Relaxed structures: TiTaV2O6

In TiTaV2O6, every Ti atom was replaced by Zr or Hf. Each began in the structure of TiTaV2O6, and the atoms and the lattice relaxed within its symmetry.

TiTaV2O6 (R3), spin-polarized, relaxed in PBEsol (VASP) (doubtful):
{"group": "R3", "cell": {"a": 4.945, "c": 14.557}, "sites": [["O", "9b", 0.0014, 0.3233, 0.5994], ["O", "9b", 0.0147, 0.6683, 0.7651], ["Ta", "3a", 0, 0, 0.5071], ["Ti", "3a", 0, 0, 0.0068], ["V", "3a", 0, 0, 0.1892], ["V", "3a", 0, 0, 0.6891]]}

ZrTaV2O6 (R3), spin-polarized, relaxed in PBEsol (VASP):
{"group": "R3", "cell": {"a": 5.052, "c": 14.846}, "sites": [["O", "9b", 0.0094, 0.6709, 0.7678], ["O", "9b", 0.0266, 0.3484, 0.2644], ["Ta", "3a", 0, 0, 0.5065], ["V", "3a", 0, 0, 0.1889], ["V", "3a", 0, 0, 0.6894], ["Zr", "3a", 0, 0, 0.0046]]}

HfTaV2O6 (R3), held on the lattice of TiTaV2O6, spin-polarized, relaxed in r2SCAN (VASP):
{"group": "R3", "cell": {"a": 5.137, "c": 14.26}, "sites": [["Hf", "3a", 0, 0, 0.9983], ["O", "9b", 0.0221, 0.6765, 0.5668], ["O", "9b", 0.0222, 0.3483, 0.0692], ["Ta", "3a", 0, 0, 0.4948], ["V", "3a", 0, 0, 0.3082], ["V", "3a", 0, 0, 0.805]]}

HfTaV2O6 (R3), held on the lattice of TiTaV2O6, spin-polarized, relaxed in PBEsol (VASP) (doubtful):
{"group": "R3", "cell": {"a": 4.945, "c": 14.557}, "sites": [["Hf", "3a", 0, 0, 0.9951], ["O", "9b", 0.0039, 0.6582, 0.5668], ["O", "9b", 0.0076, 0.353, 0.0677], ["Ta", "3a", 0, 0, 0.493], ["V", "3a", 0, 0, 0.3115], ["V", "3a", 0, 0, 0.8113]]}
